Relaxed structures: Ca5Ir3O12

In Ca5Ir3O12, one O atom in 24 (5-fold site) was replaced by H, B or P. All runs used one cell of 40 atoms, in which the atoms and the lattice relaxed.

H substituting for O (5-fold site) in Ca5Ir3O12 (P-62m), 1 in 24, relaxed in r2SCAN:
40
Lattice="0 0 6.4131 9.286 0.0688 0 -4.5835 8.1101 0" pbc="T T T"
Ca 2.629 0.043 0.013
O 5.022 0.045 0.001
Ca 4.618 2.727 0.012
O -2.39 4.393 0.014
Ca 3.374 5.813 0
O 3.171 1.683 1.603
O 6.314 2.028 1.603
Ir 1.452 2.755 1.603
H -0.013 3.586 1.603
O 4.522 4.531 1.603
Ir -3.026 5.406 1.603
O 1.673 6.174 1.603
O -1.36 6.473 1.603
Ir 1.626 8.15 1.603
Ca 2.629 0.043 3.194
O 5.022 0.045 3.205
O 0.888 1.666 3.231
Ca 7.932 2.329 3.245
Ca 4.618 2.727 3.195
O 2.096 3.777 3.222
O -2.39 4.393 3.193
Ca 0.072 5.513 3.245
Ca 3.374 5.813 3.207
O -3.65 6.458 3.211
O 2.851 8.143 3.208
O 3.182 1.68 4.81
O 6.272 2.022 4.81
Ir 1.527 2.731 4.81
O -0.19 3.646 4.81
O 4.532 4.52 4.81
Ir -3.019 5.402 4.81
O 1.687 6.178 4.81
O -1.38 6.513 4.81
Ir 1.623 8.151 4.81
O 0.888 1.666 6.389
Ca 7.932 2.329 6.374
O 2.096 3.777 6.398
Ca 0.072 5.513 6.375
O -3.65 6.458 6.409
O 2.851 8.143 6.412

H substituting for O (5-fold site) in Ca5Ir3O12 (P-62m), 1 in 24, relaxed in PBEsol:
40
Lattice="0 0 6.401 9.2295 0.0695 0 -4.5546 8.0602 0" pbc="T T T"
Ca 2.617 0.043 0.013
O 4.994 0.046 0.001
Ca 4.591 2.709 0.012
O -2.375 4.369 0.012
Ca 3.354 5.776 0
O 3.156 1.671 1.6
O 6.276 2.025 1.6
Ir 1.439 2.737 1.6
H -0.03 3.571 1.6
O 4.488 4.5 1.6
Ir -3.008 5.376 1.6
O 1.665 6.127 1.6
O -1.343 6.439 1.6
Ir 1.623 8.1 1.6
Ca 2.617 0.043 3.188
O 4.994 0.046 3.199
O 0.882 1.655 3.221
Ca 7.883 2.317 3.239
Ca 4.591 2.709 3.189
O 2.078 3.753 3.213
O -2.375 4.369 3.188
Ca 0.073 5.476 3.239
Ca 3.354 5.776 3.2
O -3.628 6.422 3.204
O 2.839 8.093 3.202
O 3.173 1.663 4.801
O 6.234 2.019 4.801
Ir 1.517 2.71 4.801
O -0.199 3.627 4.801
O 4.498 4.489 4.801
Ir -3.001 5.374 4.801
O 1.679 6.13 4.801
O -1.363 6.479 4.801
Ir 1.619 8.101 4.801
O 0.882 1.655 6.381
Ca 7.883 2.317 6.362
O 2.078 3.753 6.388
Ca 0.073 5.476 6.362
O -3.628 6.422 6.398
O 2.839 8.093 6.4

H substituting for O (5-fold site) in Ca5Ir3O12 (P-62m), 1 in 24, relaxed in HSE06:
40
Lattice="0 0 6.3712 9.2995 0.0783 0 -4.582 8.1373 0" pbc="T T T"
Ca 2.627 0.053 0.018
O 5.038 0.06 0.001
Ca 4.615 2.745 0.015
O -2.385 4.409 0.01
Ca 3.383 5.835 0.002
O -3.63 6.449 0.006
Ir 6.208 0.052 1.593
O 3.167 1.693 1.593
O 6.339 2.028 1.593
Ir 1.444 2.772 1.593
H -0.016 3.601 1.593
O 4.558 4.554 1.593
Ir -3.006 5.4 1.593
O 1.693 6.222 1.593
O -1.359 6.475 1.593
Ca 2.627 0.053 3.168
O 5.038 0.06 3.185
O 0.892 1.686 3.223
Ca 7.952 2.336 3.227
Ca 4.615 2.745 3.17
O 2.093 3.787 3.211
O -2.385 4.409 3.175
Ca 0.092 5.536 3.223
Ca 3.383 5.835 3.184
O -3.63 6.449 3.179
O 2.838 8.178 3.194
Ir 6.201 0.054 4.778
O 3.173 1.709 4.778
O 6.278 2.024 4.778
Ir 1.53 2.745 4.778
O -0.17 3.662 4.778
O 4.557 4.572 4.778
Ir -3 5.401 4.778
O 1.687 6.23 4.778
O -1.399 6.54 4.778
O 0.892 1.686 6.334
Ca 7.952 2.336 6.33
O 2.093 3.787 6.346
Ca 0.092 5.536 6.334
O 2.838 8.178 6.363

B substituting for O (5-fold site) in Ca5Ir3O12 (P-62m), 1 in 24, relaxed in r2SCAN:
40
Lattice="0 0 6.4256 9.3636 -0.0638 0 -4.7371 8.2707 0" pbc="T T T"
Ca 2.62 0.023 0.02
Ca 4.621 2.692 0.019
O -2.527 4.493 0.005
Ca 3.291 5.803 0
O 5.562 6.492 -0.001
O 2.754 8.207 0.001
O 3.278 1.573 1.606
O 6.361 1.931 1.606
Ir 1.431 2.719 1.606
B 0.031 3.846 1.606
O 4.472 4.507 1.606
Ir 6.197 5.441 1.606
O 1.59 6.23 1.606
O -1.548 6.613 1.606
Ir 1.531 8.216 1.606
Ca 2.62 0.023 3.193
O 0.871 1.616 3.245
Ca 4.621 2.692 3.194
O 2.224 3.684 3.25
O -2.527 4.493 3.208
Ca 3.291 5.803 3.213
O 5.562 6.492 3.213
O 0.338 8.209 3.216
O 2.754 8.207 3.212
Ca 7.967 2.246 3.266
Ca -0.088 5.769 3.28
O 3.171 1.62 4.819
O 6.298 1.94 4.819
Ir 1.543 2.696 4.819
O -0.131 3.681 4.819
O 4.486 4.506 4.819
Ir 6.21 5.437 4.819
O 1.615 6.242 4.819
O -1.55 6.666 4.819
Ir 1.532 8.223 4.819
O 0.871 1.616 6.393
Ca 7.967 2.246 6.373
O 2.224 3.684 6.389
Ca -0.088 5.769 6.359
O 0.338 8.209 6.423

B substituting for O (5-fold site) in Ca5Ir3O12 (P-62m), 1 in 24, relaxed in PBEsol:
40
Lattice="0 0 6.4125 9.3005 -0.0698 0 -4.7109 8.223 0" pbc="T T T"
Ca 2.604 0.022 0.02
Ca 4.59 2.676 0.018
O -2.514 4.469 0.006
Ca 3.265 5.76 0
O 2.735 8.153 0.001
O 3.254 1.564 1.603
O 6.317 1.921 1.603
Ir 1.417 2.695 1.603
B 0.015 3.84 1.603
O 4.427 4.47 1.603
Ir 6.15 5.408 1.603
O 1.575 6.177 1.603
O -1.533 6.583 1.603
Ir 1.519 8.162 1.603
Ca 2.604 0.022 3.186
O 0.861 1.6 3.233
Ca 4.59 2.676 3.188
O 2.204 3.654 3.24
O -2.514 4.469 3.2
Ca 3.265 5.76 3.206
O 5.519 6.45 3.208
O 0.332 8.158 3.209
O 2.735 8.153 3.205
Ca 7.915 2.231 3.256
Ca -0.094 5.736 3.273
O 3.159 1.598 4.809
O 6.256 1.931 4.809
Ir 1.529 2.67 4.809
O -0.14 3.658 4.809
O 4.443 4.47 4.809
Ir -3.135 5.473 4.809
O 1.601 6.194 4.809
O -1.536 6.637 4.809
Ir 1.522 8.172 4.809
Ca -0.094 5.736 6.345
O 0.861 1.6 6.385
Ca 7.915 2.231 6.363
O 2.204 3.654 6.378
O 5.519 6.45 6.411
O 0.332 8.158 6.41

B substituting for O (5-fold site) in Ca5Ir3O12 (P-62m), 1 in 24, relaxed in HSE06:
40
Lattice="0 0 6.3807 9.3793 -0.0528 0 -4.7352 8.3091 0" pbc="T T T"
Ca 2.605 0.044 0.017
Ca 4.605 2.705 0.014
O -2.515 4.523 0.009
O 5.594 6.496 0.003
O 3.272 1.585 1.595
O 6.401 1.926 1.595
Ir 1.423 2.737 1.595
B 0.063 3.893 1.595
O 4.516 4.54 1.595
Ir 6.232 5.458 1.595
O 1.621 6.294 1.595
O -1.561 6.634 1.595
Ir 1.53 8.264 1.595
Ca 2.605 0.044 3.173
O 0.868 1.635 3.222
Ca 7.996 2.247 3.247
Ca 4.605 2.705 3.176
O 2.233 3.688 3.227
O -2.515 4.523 3.182
Ca 3.301 5.819 3.195
O 5.594 6.496 3.188
O 0.355 8.259 3.192
O 2.745 8.254 3.198
Ca -0.073 5.829 3.259
Ir 6.265 -0.032 4.786
O 3.163 1.643 4.786
O 6.309 1.944 4.786
Ir 1.533 2.719 4.786
O -0.116 3.708 4.786
O 4.524 4.554 4.786
Ir -3.128 5.507 4.786
O 1.614 6.306 4.786
O -1.566 6.703 4.786
O 0.868 1.635 6.349
Ca 7.996 2.247 6.324
O 2.233 3.688 6.344
Ca -0.073 5.829 6.312
Ca 3.301 5.819 6.376
O 0.355 8.259 6.379
O 2.745 8.254 6.373

P substituting for O (5-fold site) in Ca5Ir3O12 (P-62m), 1 in 24, relaxed in r2SCAN:
40
Lattice="0 0 6.4509 9.3494 -0.0948 0 -4.757 8.4254 0" pbc="T T T"
Ca 2.576 0.008 0.004
O 5.064 -0.03 0.002
Ca 4.63 2.739 0.001
O -2.518 4.595 0.008
Ir 6.268 -0.06 1.613
O 3.214 1.65 1.613
O 6.367 1.936 1.613
Ir 1.47 2.628 1.613
P -0.051 4.068 1.613
O 4.462 4.545 1.613
Ir 6.175 5.512 1.613
O 1.582 6.349 1.613
O -1.598 6.819 1.613
Ca 2.576 0.008 3.221
O 5.064 -0.03 3.223
O 0.868 1.576 3.239
Ca 4.63 2.739 3.225
O -2.518 4.595 3.217
Ca 3.256 5.842 3.229
O 5.514 6.548 3.229
O 2.731 8.328 3.228
Ca 7.948 2.188 3.301
O 2.249 3.651 3.271
Ca -0.121 6.09 3.319
Ir 6.271 -0.05 4.838
O 3.179 1.597 4.838
O 6.28 1.949 4.838
Ir 1.541 2.669 4.838
O -0.117 3.644 4.838
O 4.467 4.536 4.838
Ir 6.178 5.498 4.838
O 1.592 6.37 4.838
O -1.615 6.845 4.838
O 0.868 1.576 6.438
Ca 7.948 2.188 6.375
O 2.249 3.651 6.406
Ca 3.256 5.842 6.448
Ca -0.121 6.09 6.358
O 5.514 6.548 6.447
O 2.731 8.328 6.448

P substituting for O (5-fold site) in Ca5Ir3O12 (P-62m), 1 in 24, relaxed in PBEsol:
40
Lattice="0 0 6.4186 9.3151 -0.0204 0 -4.6737 8.3082 0" pbc="T T T"
Ca 2.594 0.036 0.011
Ca 4.614 2.745 0.008
O -2.48 4.531 0.002
Ca 3.318 5.83 0.002
O 0.378 8.284 0.001
O 2.791 8.251 0
O 3.23 1.631 1.605
O 6.331 1.955 1.605
Ir 1.485 2.705 1.605
P -0.26 3.942 1.605
O 4.486 4.548 1.605
Ir -3.114 5.545 1.605
O 1.635 6.29 1.605
O -1.516 6.711 1.605
Ir 1.574 8.279 1.605
Ca 2.594 0.036 3.199
O 0.897 1.629 3.23
Ca 4.614 2.745 3.201
O 2.248 3.683 3.232
O -2.48 4.531 3.207
Ca 3.318 5.83 3.208
O 5.557 6.561 3.213
O 0.378 8.284 3.208
O 2.791 8.251 3.21
Ca 7.918 2.197 3.297
Ca -0.018 5.949 3.3
O 3.197 1.627 4.814
O 6.252 1.97 4.814
Ir 1.558 2.699 4.814
O -0.113 3.677 4.814
O 4.492 4.545 4.814
Ir -3.105 5.531 4.814
O 1.666 6.294 4.814
O -1.523 6.744 4.814
Ir 1.574 8.285 4.814
Ca 7.918 2.197 6.331
Ca -0.018 5.949 6.328
O 0.897 1.629 6.398
O 2.248 3.683 6.396
O 5.557 6.561 6.415

P substituting for O (5-fold site) in Ca5Ir3O12 (P-62m), 1 in 24, relaxed in HSE06:
40
Lattice="0 0 6.4069 9.3327 -0.0648 0 -4.7209 8.474 0" pbc="T T T"
O 5.068 -0.007 0.002
O -2.441 4.621 0.028
Ir 6.266 -0.041 1.602
O 3.162 1.688 1.602
O 6.354 1.958 1.602
Ir 1.446 2.671 1.602
P -0.002 4.157 1.602
O 4.501 4.617 1.602
Ir -3.116 5.612 1.602
O 1.599 6.404 1.602
O -1.616 6.882 1.602
Ca 2.538 0.02 3.209
O 5.068 -0.007 3.201
O 0.854 1.612 3.213
Ca 4.605 2.758 3.211
O 2.237 3.665 3.246
O -2.441 4.621 3.176
Ca 3.283 5.877 3.214
O 5.54 6.57 3.218
O 2.748 8.403 3.205
Ca 7.921 2.212 3.274
Ca -0.089 6.193 3.296
Ir 6.269 -0.029 4.805
O 3.144 1.628 4.805
O 6.274 1.968 4.805
Ir 1.521 2.703 4.805
O -0.098 3.673 4.805
O 4.519 4.562 4.805
Ir -3.102 5.596 4.805
O 1.621 6.443 4.805
O -1.592 6.897 4.805
Ca 7.921 2.212 6.337
Ca -0.089 6.193 6.314
Ca 2.538 0.02 6.401
O 0.854 1.612 6.397
Ca 4.605 2.758 6.399
O 2.237 3.665 6.365
Ca 3.283 5.877 6.396
O 5.54 6.57 6.392
O 2.748 8.403 6.406
